Relaxed structures: Pb2O3

In Pb2O3, every O atom was replaced by S or Se. Each began in the structure of Pb2O3, and the atoms and the lattice relaxed within its symmetry.

Pb2O3 (P21/c), relaxed in HSE06 (VASP):
{"group": "P2_1/c", "cell": {"a": 7.61, "b": 5.653, "c": 7.875, "beta": 112.94}, "sites": [["O", "4e", 0.0589, 0.5716, 0.8572], ["O", "4e", 0.1883, 0.0891, 0.0514], ["O", "4e", 0.3643, 0.6276, 0.2573], ["Pb", "4e", 0.0854, 0.7458, 0.6163], ["Pb", "4e", 0.3864, 0.2432, 0.3456]]}

Pb2O3 (P21/c), relaxed in PBEsol (VASP):
{"group": "P2_1/c", "cell": {"a": 7.566, "b": 5.67, "c": 7.804, "beta": 112.87}, "sites": [["O", "4e", 0.0716, 0.5638, 0.8614], ["O", "4e", 0.1913, 0.0932, 0.0498], ["O", "4e", 0.3721, 0.6277, 0.2694], ["Pb", "4e", 0.0906, 0.7457, 0.6172], ["Pb", "4e", 0.3883, 0.2404, 0.3582]]}

Pb2S3 (P21/c), relaxed in HSE06 (VASP):
{"group": "P2_1/c", "cell": {"a": 8.891, "b": 6.585, "c": 9.661, "beta": 113.99}, "sites": [["Pb", "4e", 0.0916, 0.7426, 0.0967], ["Pb", "4e", 0.3856, 0.2301, 0.3484], ["S", "4e", 0.0848, 0.5513, 0.8582], ["S", "4e", 0.2039, 0.0937, 0.05], ["S", "4e", 0.3828, 0.6384, 0.2815]]}

Pb2S3 (P21/c), relaxed in PBEsol (VASP):
{"group": "P2_1/c", "cell": {"a": 8.699, "b": 6.644, "c": 9.526, "beta": 115.21}, "sites": [["Pb", "4e", 0.089, 0.7475, 0.11], ["Pb", "4e", 0.3935, 0.2307, 0.369], ["S", "4e", 0.102, 0.5568, 0.8671], ["S", "4e", 0.2157, 0.0956, 0.0541], ["S", "4e", 0.3963, 0.6301, 0.2883]]}
